Relaxed structures: TaS2

The amount of Pt in TaS2 was varied, by putting it in place of one Ta atom in cells of 24 and 12 atoms. In each cell the atoms and the lattice relaxed.

Pt substituting for Ta in TaS2 (R-3m), 12.5% Pt, relaxed in r2SCAN+rVV10:
24
Lattice="3.3872 5.8663 0.0314 -6.7543 -0.0116 -0.0155 -3.3532 -1.9111 11.9628" pbc="T T T"
S 0.024 2.071 1.36
S -3.398 1.883 1.462
S -1.705 4.823 1.48
S 1.789 4.967 1.668
Ta -3.533 -0.044 2.934
Pt -6.627 0.201 2.945
Ta -5.1 2.849 2.96
Ta -1.636 2.771 2.989
S -3.349 4.015 4.289
S -1.725 0.906 4.459
S -0.039 3.841 4.476
S -4.973 1.031 4.569
S -6.732 0.035 7.483
S -3.357 0.04 7.491
S -5.038 2.965 7.495
S -1.664 2.969 7.5
Ta -5.046 1.009 9.01
Ta -1.673 1.013 9.011
Ta -3.353 3.943 9.013
Ta 0.022 3.947 9.026
S -8.434 -0.96 10.497
S -5.058 -0.954 10.507
S -6.745 1.977 10.516
S -3.362 1.988 10.53

Pt substituting for Ta in TaS2 (R-3m), 12.5% Pt, relaxed in rVV10:
24
Lattice="3.4319 5.9444 0.0352 -6.8413 -0.013 -0.0197 -3.3893 -1.9334 11.957" pbc="T T T"
S 0.026 2.123 1.33
S -3.435 1.911 1.439
S -1.71 4.874 1.448
S 1.805 5.03 1.652
Ta -3.59 -0.051 2.916
Pt -6.701 0.217 2.939
Ta -1.651 2.792 3.002
Ta -5.165 2.88 2.956
S -3.386 4.055 4.303
S -1.761 0.921 4.487
S -0.035 3.895 4.495
S -5.012 1.053 4.593
S -6.813 0.039 7.457
S -3.396 0.042 7.47
S -5.098 3.007 7.473
S -1.68 3.011 7.478
Ta -5.106 1.026 9.007
Ta -1.691 1.03 9.008
Ta -3.391 3.997 9.008
Ta 0.027 4.002 9.028
S -8.539 -0.972 10.509
S -5.121 -0.965 10.522
S -6.83 2.005 10.531
S -3.402 2.018 10.546

Pt substituting for Ta in TaS2 (R-3m), 25% Pt, relaxed in r2SCAN+rVV10:
12
Lattice="1.7048 2.9527 0 3.4095 0 0 0 -1.9685 -23.6065" pbc="T T T"
S 3.41 0 -22.189
Ta 1.705 0.984 -20.69
S 1.705 -0.984 -19.188
S 1.705 0.984 -16.124
Ta 1.705 -0.984 -14.622
S 3.41 0 -13.124
S 1.705 0.984 -10.195
Pt 3.41 1.968 -8.89
S 3.41 0 -7.576
S 3.41 1.968 -4.514
Ta 3.41 0 -3.014
S 1.705 0.984 -1.514

Pt substituting for Ta in TaS2 (R-3m), 25% Pt, relaxed in rVV10:
12
Lattice="1.7284 2.9936 0 3.4568 0 0 0 -1.9958 -23.5322" pbc="T T T"
S 3.457 0 -22.142
Ta 1.728 0.998 -20.625
S 1.728 -0.998 -19.106
S 1.728 0.998 -16.087
Ta 1.728 -0.998 -14.567
S 3.457 0 -13.051
S 1.728 0.998 -10.201
Pt 3.457 1.996 -8.87
S 3.457 0 -7.529
S 3.457 1.996 -4.523
Ta 3.457 0 -3.005
S 1.728 0.998 -1.487
